Crystal record: Sn2Cd6Se6TeS (Imm2)

Sn2Cd6Se6TeS was modelled from SnGe3Se3Te (Amm2; itself made from GeSe by substitution) by replacing 50% of the Te by S in an ordered pattern, then replacing Ge by Cd.

The geometry is from r2SCAN (VASP, 500 eV cutoff) under symmetry constraints. Values from PBEsol (GPAW) and the machine-learned potential PET-OMat-S follow a separate relaxation.

Computing times, on virtual CPUs of a shared Intel Xeon server
Method | k-points | One run
r2SCAN (VASP) | 5×5×5 | not given
r2SCAN (GPAW) | 5×5×5 | 24 min on 8 CPUs
PBEsol (GPAW) | 5×5×5 | 2.5 min on 8 CPUs
HSE06 (VASP) | 3×3×3 | not given
PET-OMat-S | n/a | under 1 s on 1 CPU
One run is the wall time to compute the 16-atom cell from scratch, at fixed geometry with those k-points, plus any analysis of its bands, orbitals and charges, which differs between methods.

A machine-learned potential finds that this structure, once disturbed, distorts and gains at least 30 meV per atom. The formation energy's elemental references include the S8 molecule. The density of states is a broadened average over interpolated bands, and can be 20% or more from the value at the Fermi level itself.

The crystal is orthorhombic, Imm2 (No. 44), with a = 8.173 Å, b = 8.207 Å, c = 11.624 Å. Its sites are Cd 8e (0.250, 0.240, 0.2510), 2b (1/2, 0, 0.0085), 2a (0, 0, 0.4921); Se 8e (0.241, 0.252, 0.4991), 2b (0, 1/2, 0.2523), 2a (0, 0, 0.2546); Sn 2b (0, 1/2, 0.0051), 2a (0, 0, 0.0016); S 2b (1/2, 0, 0.2427); Te 2a (0, 0, 0.7426).

Property | Method and value
Formation energy (eV/atom) | r2SCAN gives −0.546, PBEsol gives −0.437, PET-OMat-S gives −0.434
Volume per atom (Å³) | r2SCAN gives 24.37, PBEsol gives 23.36, PET-OMat-S gives 25.05
Density of states within 0.4 eV of E_F (states/eV per atom) | r2SCAN gives 0.13, PBEsol gives 0.15

It has no band gap in r2SCAN, and the states at the Fermi level are mainly Se p and Sn s.

At 0 K, PET-OMat-S finds it unstable, with imaginary vibration at the zone centre (down to 38i cm⁻¹).